Relaxed structures: Ta2PdAl3

One point defect at a time was put into Ta2PdAl3: Al vacancy; Pd-on-Al antisite; Al-on-Pd antisite. The perfect cell has 36 atoms. Its lattice was held, and the atoms relaxed.

A neutral Al vacancy in Ta2PdAl3 (P63/mmc), 36-atom cell, relaxed in r2SCAN:
{"group": "C2", "cell": {"a": 15.523, "b": 8.962, "c": 9.496, "beta": 123.02}, "sites": [["Al", "2b", 0, 0.746, 0.5], ["Al", "4c", 0.0799, 0.8056, 0.0001], ["Al", "4c", 0.0815, 0.5032, 0.5007], ["Al", "4c", 0.0847, 0.3441, 0.0001], ["Al", "4c", 0.0854, 0.003, 0.5009], ["Al", "4c", 0.1625, 0.0868, 0.0009], ["Al", "4c", 0.1635, 0.2479, 0.4924], ["Al", "4c", 0.2472, 0.0036, 0.5005], ["Al", "4c", 0.2483, 0.33, 0.9998], ["Pd", "4c", 0.0815, 0.9156, 0.7512], ["Pd", "4c", 0.0821, 0.4284, 0.247], ["Pd", "4c", 0.2479, 0.9145, 0.2504], ["Ta", "4c", 0.0592, 0.0846, 0.1784], ["Ta", "4c", 0.0603, 0.2511, 0.6801], ["Ta", "4c", 0.1087, 0.7495, 0.3243], ["Ta", "4c", 0.1101, 0.5819, 0.8187], ["Ta", "4c", 0.2268, 0.7512, 0.6798], ["Ta", "4c", 0.2317, 0.5823, 0.1823]]}

A neutral Al vacancy in Ta2PdAl3 (P63/mmc), 36-atom cell, relaxed in PBEsol:
{"group": "C2", "cell": {"a": 15.48, "b": 8.938, "c": 9.456, "beta": 123.07}, "sites": [["Al", "2b", 0, 0.746, 0.5], ["Al", "4c", 0.0797, 0.8029, 0], ["Al", "4c", 0.0816, 0.5033, 0.5011], ["Al", "4c", 0.0848, 0.345, 0.0002], ["Al", "4c", 0.0855, 0.0033, 0.5012], ["Al", "4c", 0.1621, 0.0869, 0.001], ["Al", "4c", 0.1633, 0.2481, 0.4918], ["Al", "4c", 0.247, 0.0039, 0.5004], ["Al", "4c", 0.2483, 0.3297, 0.9998], ["Pd", "4c", 0.0813, 0.9155, 0.7515], ["Pd", "4c", 0.0821, 0.4296, 0.2469], ["Pd", "4c", 0.2476, 0.9141, 0.2502], ["Ta", "4c", 0.0591, 0.0848, 0.1779], ["Ta", "4c", 0.0601, 0.2512, 0.6796], ["Ta", "4c", 0.1088, 0.7497, 0.3248], ["Ta", "4c", 0.1104, 0.5816, 0.8191], ["Ta", "4c", 0.2266, 0.7513, 0.6794], ["Ta", "4c", 0.2317, 0.5821, 0.1819]]}

A neutral Pd-on-Al antisite in Ta2PdAl3 (P63/mmc), 36-atom cell, relaxed in r2SCAN:
{"group": "C2", "cell": {"a": 15.523, "b": 8.962, "c": 9.496, "beta": 123.02}, "sites": [["Al", "2b", 0, 0.7446, 0.5], ["Al", "4c", 0.0805, 0.8283, 0.9996], ["Al", "4c", 0.0818, 0.5016, 0.5024], ["Al", "4c", 0.0842, 0.3401, 0.0002], ["Al", "4c", 0.0855, 0.0019, 0.5004], ["Al", "4c", 0.1643, 0.0893, 0.9994], ["Al", "4c", 0.168, 0.2441, 0.5032], ["Al", "4c", 0.2467, 0.0013, 0.4982], ["Al", "4c", 0.2479, 0.3314, 0.0004], ["Pd", "2a", 0, 0.5963, 0], ["Pd", "4c", 0.0826, 0.9157, 0.7504], ["Pd", "4c", 0.0863, 0.4122, 0.2595], ["Pd", "4c", 0.2484, 0.916, 0.2479], ["Ta", "4c", 0.0596, 0.0842, 0.1791], ["Ta", "4c", 0.06, 0.2494, 0.6794], ["Ta", "4c", 0.107, 0.749, 0.3215], ["Ta", "4c", 0.1072, 0.5826, 0.8181], ["Ta", "4c", 0.2262, 0.7499, 0.68], ["Ta", "4c", 0.2285, 0.5826, 0.1817]]}

A neutral Pd-on-Al antisite in Ta2PdAl3 (P63/mmc), 36-atom cell, relaxed in PBEsol:
{"group": "C2", "cell": {"a": 15.48, "b": 8.938, "c": 9.456, "beta": 123.07}, "sites": [["Al", "2b", 0, 0.7444, 0.5], ["Al", "4c", 0.0804, 0.8281, 0.9995], ["Al", "4c", 0.0818, 0.5017, 0.5026], ["Al", "4c", 0.0843, 0.3405, 0.0003], ["Al", "4c", 0.0856, 0.0018, 0.5004], ["Al", "4c", 0.1644, 0.0896, 0.9994], ["Al", "4c", 0.1681, 0.2439, 0.5035], ["Al", "4c", 0.2466, 0.0012, 0.498], ["Al", "4c", 0.2478, 0.3314, 0.0004], ["Pd", "2a", 0, 0.5963, 0], ["Pd", "4c", 0.0827, 0.9158, 0.7504], ["Pd", "4c", 0.0861, 0.4121, 0.2593], ["Pd", "4c", 0.2484, 0.9161, 0.2478], ["Ta", "4c", 0.0594, 0.0844, 0.1787], ["Ta", "4c", 0.0597, 0.2494, 0.6789], ["Ta", "4c", 0.107, 0.7487, 0.3216], ["Ta", "4c", 0.107, 0.5825, 0.8186], ["Ta", "4c", 0.2261, 0.7499, 0.6796], ["Ta", "4c", 0.228, 0.5824, 0.1812]]}

A neutral Al-on-Pd antisite in Ta2PdAl3 (P63/mmc), 36-atom cell, relaxed in r2SCAN (doubtful: the result may have an error that comes from the set-up or the analysis):
{"group": "R-3", "cell": {"a": 8.962, "c": 23.887}, "sites": [["Al", "3a", 0, 0, 0], ["Al", "18f", 0, 0.173, 0.0864], ["Al", "18f", 0.0012, 0.171, 0.4166], ["Al", "18f", 0.0013, 0.8299, 0.2506], ["Pd", "3b", 0, 0, 0.5], ["Pd", "6c", 0, 0, 0.168], ["Pd", "6c", 0, 0, 0.3335], ["Ta", "18f", 0.0002, 0.329, 0.977], ["Ta", "18f", 0.0004, 0.6655, 0.8097]]}

A neutral Al-on-Pd antisite in Ta2PdAl3 (P63/mmc), 36-atom cell, relaxed in PBEsol (doubtful: the result may have an error that comes from the set-up or the analysis):
{"group": "R-3", "cell": {"a": 8.938, "c": 23.772}, "sites": [["Al", "3a", 0, 0, 0], ["Al", "18f", 0, 0.1731, 0.0865], ["Al", "18f", 0.0012, 0.1711, 0.4166], ["Al", "18f", 0.0013, 0.8298, 0.2506], ["Pd", "3b", 0, 0, 0.5], ["Pd", "6c", 0, 0, 0.168], ["Pd", "6c", 0, 0, 0.3335], ["Ta", "18f", 0.0002, 0.3296, 0.9769], ["Ta", "18f", 0.0004, 0.6654, 0.8096]]}
